Crystal record: OsFeCoAu (Pmm2)

OsFeCoAu was modelled from RuFeCoAu (Pmm2; itself made from NiFe by substitution) by replacing Ru by Os.

Method
VASP relaxed the cell in PBE, with PBE PAW potentials (Fe, Co, Os, Au), a 500 eV cutoff, Gaussian smearing of 0.1 eV. A copy was also relaxed with the machine-learned potential SevenNet-0.

Computing times, on virtual CPUs of a shared server
Method | k-points | One run
PBE (VASP) | 13×10×7 | 3.6 min on 2 CPUs
SevenNet-0 | n/a | under 1 s on 1 CPU
One run is the wall time to compute the 4-atom cell from scratch, at fixed geometry with those k-points, plus any analysis of its bands, orbitals and charges, which differs between methods.

The density of states is a broadened average over interpolated bands, and can be 20% or more from the value at the Fermi level itself. The Fermi velocity is from interpolated bands, which at times puts it 10 to 20% too low. Bulk OsFeCoAu was computed with parallel spins. At its relaxed geometry under PBE, the lower of two antiparallel starts ends about 25 meV per magnetic atom higher, and no other order was tried.

Structure
The crystal is orthorhombic (Pmm2). Its primitive cell in extended XYZ format, in Å:
4
Lattice="2.6723 0 0 0 3.763 0 0 0 5.5002" pbc="T T T"
Fe 0 0 5.391
Co 1.336 1.881 4.068
Os 0 0 2.978
Au 1.336 1.881 1.314

Properties
Property | PBE | SevenNet-0
Formation energy (eV/atom) | 0.304 | 0.330
Spin moment per atom (μB) | 0.99 | n/a
Volume per atom (Å³) | 13.83 | 13.77
Bulk modulus (GPa) | n/a | 207
Density of states at E_F (states/eV per atom) | 1.07 | n/a
Mean Fermi velocity (10⁵ m/s) | 2.3 | n/a

It has no band gap in PBE, and the states at the Fermi level are mainly Co d, Os d and Fe d.

Stability
At 0 K, SevenNet-0 finds it unstable, with imaginary vibration in a supercell of 16 atoms (down to 57i cm⁻¹). In PBE it is unstable against its elements.